Relaxed structures: Ir3Te2

In Ir3Te2, a fraction x of the Te atoms was replaced by S. Every composition used one cell of 10 atoms with 4 of these sites, and the atoms and the lattice relaxed.

Ir6Te3S (R3), unstable to distortion according to a learned potential, relaxed in PBEsol (VASP):
{"group": "R3", "cell": {"a": 6.454, "c": 15.548}, "sites": [["Ir", "9b", 0.0019, 0.7604, 0.0027], ["Ir", "9b", 0.0898, 0.6955, 0.1682], ["S", "3a", 0, 0, 0.128], ["Te", "3a", 0, 0, 0.3639], ["Te", "3a", 0, 0, 0.6358], ["Te", "3a", 0, 0, 0.8597]]}

Ir3TeS (R3), relaxed in r2SCAN (VASP):
{"group": "R3", "cell": {"a": 6.311, "c": 7.795}, "sites": [["Ir", "9b", 0.0929, 0.4, 0.6578], ["S", "3a", 0, 0, 0.7532], ["Te", "3a", 0, 0, 0.2733]]}

Ir3TeS (R3), relaxed in PBEsol (VASP):
{"group": "R3", "cell": {"a": 6.282, "c": 7.7}, "sites": [["Ir", "9b", 0.0955, 0.3995, 0.6581], ["S", "3a", 0, 0, 0.7477], ["Te", "3a", 0, 0, 0.2781]]}

Ir6TeS3 (R3), unstable to distortion according to a learned potential, relaxed in PBEsol (VASP):
{"group": "R3", "cell": {"a": 6.127, "c": 15.388}, "sites": [["Ir", "9b", 0.0064, 0.7392, 0.0026], ["Ir", "9b", 0.1016, 0.7041, 0.1699], ["S", "3a", 0, 0, 0.1219], ["S", "3a", 0, 0, 0.3701], ["S", "3a", 0, 0, 0.6282], ["Te", "3a", 0, 0, 0.8625]]}

Ir3S2 (R32), relaxed in r2SCAN (VASP):
{"group": "R32", "cell": {"a": 5.988, "c": 7.736}, "sites": [["Ir", "9d", 0, 0.2627, 0], ["S", "6c", 0, 0, 0.2499]]}

Ir3S2 (R32), relaxed in PBEsol (VASP):
{"group": "R32", "cell": {"a": 5.962, "c": 7.674}, "sites": [["Ir", "9d", 0, 0.2623, 0], ["S", "6c", 0, 0, 0.2519]]}
